Relaxed structures: NiTiO3

Films of NiTiO3 with (0001) faces were cut to different thicknesses. Each has the bulk's composition, and bare surfaces. The in-plane lattice was held at the bulk's, and all atoms relaxed.

The (0001) surface of NiTiO3 (R-3), 4.6 Å film, spin-polarized, relaxed in PBE (VASP):
10
Lattice="5.0656 0 0 -2.5328 4.387 0 0 0 16.9667" pbc="T T F"
Ti 2.533 1.462 6.814
O 0.832 1.462 7.315
O -1.683 2.935 7.315
O 0.85 4.377 7.315
Ni 0 0 8.483
Ni 0 2.925 8.483
O -0.832 1.462 9.652
O 1.683 2.935 9.652
O -0.85 4.377 9.652
Ti 2.533 1.462 10.153

The (0001) surface of NiTiO3 (R-3), 13.8 Å film, spin-polarized, relaxed in PBE (VASP):
30
Lattice="5.0656 0 0 -2.5328 4.387 0 0 0 26.1833" pbc="T T F"
O 0.805 1.41 7.258
O -1.714 2.985 7.258
O 0.909 4.379 7.258
Ti 2.533 1.462 7.74
Ni 0 2.925 8.156
Ni 0 0 8.367
O 1.859 0.006 9.603
O 4.131 1.607 9.603
O 1.609 2.774 9.603
Ti 2.533 1.462 10.627
Ti 0 2.925 10.958
O 3.264 0.042 11.896
O 0.937 1.539 11.896
O 3.397 2.806 11.896
Ni 0 0 12.852
Ni 2.533 1.462 13.332
O -0.732 1.42 14.287
O 1.669 3.043 14.287
O -0.937 4.311 14.287
Ti 0 2.925 15.225
Ti 0 0 15.557
O 0.674 1.456 16.58
O -1.609 3.075 16.58
O 0.934 4.242 16.58
Ni 2.533 1.462 17.816
Ni 0 2.925 18.027
Ti 0 0 18.443
O 1.728 0.052 18.926
O 4.157 1.47 18.926
O 1.714 2.864 18.926

The (0001) surface of NiTiO3 (R-3), 18.4 Å film, spin-polarized, relaxed in PBE (VASP):
40
Lattice="5.0656 0 0 -2.5328 4.387 0 0 0 30.7917" pbc="T T F"
O 0.806 1.41 7.26
O -1.715 2.984 7.26
O 0.909 4.38 7.26
Ti 2.533 1.462 7.748
Ni 0 2.925 8.156
Ni 0 0 8.368
O 1.859 0.007 9.605
O 4.13 1.606 9.605
O 1.61 2.773 9.605
Ti 2.533 1.462 10.635
Ti 0 2.925 10.951
O 3.259 0.039 11.901
O 0.937 1.545 11.901
O 3.402 2.803 11.901
Ni 0 0 12.88
Ni 2.533 1.462 13.33
O -0.735 1.373 14.285
O 1.711 3.064 14.285
O -0.976 4.337 14.285
Ti 0 2.925 15.059
Ti 0 0 15.733
O 0.735 1.551 16.507
O -1.557 2.975 16.507
O 0.822 4.248 16.507
Ni 2.533 1.462 17.462
Ni 0 2.925 17.912
O 1.663 0.122 18.89
O 4.128 1.379 18.89
O 1.807 2.886 18.89
Ti 0 0 19.841
Ti 2.533 1.462 20.157
O 3.456 0.151 21.187
O 0.936 1.318 21.187
O 3.207 2.917 21.187
Ni 0 2.925 22.424
Ni 0 0 22.636
Ti 2.533 1.462 23.044
O -0.806 1.515 23.531
O 1.624 2.932 23.531
O -0.818 4.328 23.531
